Monoclinic Hf3SnSe8 from first principles

Hf3SnSe8 was modelled from SnO2 (Pbcn) by replacing 75% of the Sn by Hf in an ordered pattern, then replacing O by Se.

How was it computed?
Our DFT code relaxed the cell in r2SCAN, with our DFT code's soft PAW datasets, plane waves to 500 eV, Gaussian smearing of 0.1 eV. That geometry also served for TPSS (VASP). A copy was also relaxed with PBEsol (VASP) and the machine-learned potential MACE-MPA-0.

Computing times, on virtual CPUs of a shared AMD EPYC server
Method | k-points | One run
r2SCAN (our DFT code) | 5×5×5 | 2.4 min on 2 CPUs
r2SCAN (VASP) | 5×5×5 | not given
PBEsol (VASP) | 5×5×5 | not given
TPSS (VASP) | 5×5×5 | not given
HSE06 (our DFT code) | 5×5×5 | 4 min on 12 CPUs
MACE-MPA-0 | n/a | under 1 s on 1 CPU
One run is the wall time to compute the 12-atom cell from scratch, at fixed geometry with those k-points, plus any analysis of its bands, orbitals and charges, which differs between methods.

The density of states is a broadened average over interpolated bands, and can be 20% or more from the value at the Fermi level itself.

Where are the atoms?
The crystal is monoclinic (P2). Its primitive cell in extended XYZ format, in Å:
12
Lattice="6.0331 0 0.0309 0 7.6014 0 0.0331 0 6.667" pbc="T T T"
Se 1.483 0.9 0.499
Se 4.533 6.782 6.237
Se 1.521 2.889 3.818
Se 4.56 4.659 2.795
Se 4.561 2.889 6.213
Se 1.49 4.659 0.569
Se 4.567 0.9 2.865
Se 1.549 6.782 3.795
Hf 0.025 0.913 5
Hf 0.008 6.644 1.667
Hf 3.025 2.82 1.682
Sn 3.041 4.773 5.016

What is known of its stability?
At 0 K, MACE-MPA-0 finds no imaginary vibration in a supercell of 48 atoms.

What does the calculation predict?
Method | Formation energy (eV/atom) | Volume per atom (Å³) | Bulk modulus (GPa) | Density of states within 0.4 eV of E_F (states/eV per atom)
r2SCAN | −1.112 | 25.48 | n/a | 0.14
PBEsol | −0.935 | 24.68 | n/a | 0.24
MACE-MPA-0 | −0.926 | 25.64 | 44 | n/a
TPSS | n/a | n/a | n/a | 0.19

It has no band gap in r2SCAN, and the states at the Fermi level are mainly Se p and Hf d.